Orthorhombic TiTa2NbO8 from first principles

This crystal was modelled from TiV2NbO8 (Cmm2; itself made from VO2 by substitution) by replacing V by Ta.

How was it computed?
VASP relaxed the cell in PBE, with PBE PAW potentials (O, Ti_sv, Nb_sv, Ta_pv), a 520 eV cutoff, Gaussian smearing of 0.1 eV. That geometry also served for LAK (VASP). A copy was also relaxed with the machine-learned potential PET-OMat-S.

Computing times, on virtual CPUs of a shared server
Method | k-points | One run
PBE (VASP) | 7×7×5 | 4.4 min on 1 CPU
LAK (VASP) | 7×7×5 | 5.5 min on 2 CPUs
PET-OMat-S | n/a | under 1 s on 1 CPU
One run is the wall time to compute the 12-atom cell from scratch, at fixed geometry with those k-points, plus any analysis of its bands, orbitals and charges, which differs between methods.

The density of states is a broadened average over interpolated bands, and can be 20% or more from the value at the Fermi level itself.

Where are the atoms?
Orthorhombic, Cmm2 (No. 35), with a = 6.788 Å, b = 6.869 Å, c = 6.023 Å
O 4d (0.296, 0, 0.997), 4e (0, 0.220, 0.233), 4d (0.296, 0, 0.511), 4e (0, 0.205, 0.749)
Ti 2b (0, 1/2, 0.266)
Ta 2a (0, 0, 0.018), 2b (0, 1/2, 0.759)
Nb 2a (0, 0, 0.476)

What is known of its stability?
At 0 K, PET-OMat-S finds it unstable, with imaginary vibration in a supercell of 48 atoms (down to 29i cm⁻¹).

What does the calculation predict?
Property | Method and value
Formation energy (eV/atom) | PBE gives −2.729
Volume per atom (Å³) | PBE gives 11.70, PET-OMat-S gives 11.81
Bulk modulus (GPa) | PET-OMat-S gives 230
Density of states within 0.4 eV of E_F (states/eV per atom) | PBE gives 0.43, LAK gives 0.30

It has no band gap in PBE, and the states at the Fermi level are mainly Ti d, Nb d and Ta d. Local-orbital PBE in the program CP2K has no result, as it didn't converge within the allowed steps.